Computed properties of YTeO (Cmce)

This crystal was derived from LaSO (Cmce) by replacing S by Te, then replacing La by Y.

How was it computed?
We optimised the atoms and lattice with plane-wave r2SCAN in VASP, keeping the symmetry. We then ran the hybrid HSE06 (VASP) on the result. For comparison we relaxed it with PBEsol (VASP) and the machine-learned potential SevenNet-0.

Computing times, on virtual CPUs of a shared AMD EPYC server
Method | k-points | One run
r2SCAN (VASP) | 5×5×5 | 2.1 min on 6 CPUs
PBEsol (VASP) | 5×5×5 | 2.4 min on 2 CPUs
r2SCAN+rVV10 (VASP) | 5×5×5 | 6.3 min on 2 CPUs
SCAN+rVV10 (VASP) | 5×5×5 | 5.7 min on 2 CPUs
HSE06 (VASP) | 6×6×6 | 83 min on 16 CPUs
SevenNet-0 | n/a | under 1 s on 1 CPU
One run is the wall time to compute the 12-atom cell from scratch, at fixed geometry with those k-points, plus any analysis of its bands, orbitals and charges, which differs between methods. HSE06 (VASP) takes its exact exchange from every second k-point along each axis.

HSE06 tends to make a metal's bands too wide and its moments too large, so a GGA is often nearer to measurement. The density of states is a broadened average over interpolated bands, and can be 20% or more from the value at the Fermi level itself. The k-mesh alone can make changes of about 3% in the density of states, so its trend here is hardly resolved.

Where are the atoms?
The crystal is orthorhombic, Cmce (No. 64), with a = 13.300 Å, b = 6.142 Å, c = 6.108 Å. Its sites are O 8e (1/4, 0.237, 1/4); Te 8f (0, 0.342, 0.338); Y 8d (0.3189, 0, 0).

What does the calculation predict?
Property | Method and value
Formation energy (eV/atom) | r2SCAN gives −2.498, PBEsol gives −2.337, SevenNet-0 gives −2.381
Volume per atom (Å³) | r2SCAN gives 20.79, PBEsol gives 20.16, SevenNet-0 gives 21.16
Bulk modulus (GPa) | SevenNet-0 gives 86
Density of states within 0.4 eV of E_F (states/eV per atom) | r2SCAN gives 0.19, HSE06 gives 0.14, PBEsol gives 0.22

It has no band gap in r2SCAN, and the states at the Fermi level are mainly Te p. It has none in HSE06 either.

What is known of its stability?
At 0 K, SevenNet-0 finds no imaginary vibration in a supercell of 24 atoms.